Relaxed structures: Ti2Co

Films of Ti2Co were cut with (001), (100), (110) or (101) faces. Each has the bulk's composition, and bare surfaces. Indices refer to the conventional cell of the ordered crystal (I4/mmm). On the cubic axes of the simpler crystal in which Ti and Co aren't told apart, (001) is of the type {100}, (100) is of the type {100}, (110) is of the type {110} and (101) is of the type {310}. The in-plane lattice was held at the bulk's, and all atoms relaxed.

The (001) surface of Ti2Co (I4/mmm), 9.5 Å film, spin-polarized, relaxed in PBEsol:
6
Lattice="2.9531 0 0 0 2.9531 0 0 0 20.6713" pbc="T T F"
Ti 0 0 6.568
Co 1.477 1.477 7.827
Ti 0 0 9.422
Ti 1.477 1.477 11.249
Co 0 0 12.844
Ti 1.477 1.477 14.103

The (100) surface of Ti2Co (I4/mmm), 11.8 Å film, spin-polarized, relaxed in PBEsol:
24
Lattice="9.4537 0 0 0 2.9531 0 0 0 23.3358" pbc="T T F"
Ti 1.443 1.477 6.548
Ti 8.01 1.477 6.548
Co 4.727 1.477 6.778
Co 0 0 7.897
Ti 3.257 0 7.966
Ti 6.196 0 7.966
Ti 1.462 1.477 9.457
Co 4.727 1.477 9.49
Ti 7.992 1.477 9.457
Co 0 0 10.938
Ti 3.249 0 10.926
Ti 6.205 0 10.926
Ti 1.478 1.477 12.41
Co 4.727 1.477 12.397
Ti 7.976 1.477 12.41
Co 0 0 13.846
Ti 3.265 0 13.879
Ti 6.189 0 13.879
Ti 1.469 1.477 15.37
Co 4.727 1.477 15.438
Ti 7.984 1.477 15.37
Co 0 0 16.558
Ti 3.284 0 16.787
Ti 6.17 0 16.787

The (110) surface of Ti2Co (I4/mmm), 10.4 Å film, spin-polarized, relaxed in PBEsol:
15
Lattice="4.1763 0 0 -2.0882 4.7268 0 0 0 21.3526" pbc="T T F"
Ti 0 1.377 6.533
Ti 2.088 3.349 6.533
Co 2.088 0 6.684
Co 0 0 8.542
Ti 2.088 1.494 8.577
Ti 0 3.233 8.577
Co 2.088 0 10.676
Ti 0 1.464 10.676
Ti 2.088 3.263 10.676
Co 0 0 12.81
Ti 2.088 1.494 12.776
Ti 0 3.233 12.776
Co 2.088 0 14.668
Ti 0 1.377 14.82
Ti 2.088 3.349 14.82

The (101) surface of Ti2Co (I4/mmm), 11.3 Å film, spin-polarized, relaxed in PBEsol:
12
Lattice="2.9531 0 0 -1.4765 4.9521 0 0 0 23.3971" pbc="T T F"
Ti 1.477 0.692 6.585
Co 1.477 4.2 7.604
Ti 0 2.216 8.349
Ti 1.477 0.1 9.347
Co 1.477 3.143 10.269
Ti 0 1.358 11.27
Ti 0 4.143 12.127
Co 1.477 2.359 13.129
Ti 0 0.449 14.051
Ti 0 3.286 15.048
Co 1.477 1.302 15.793
Ti 1.477 4.809 16.812
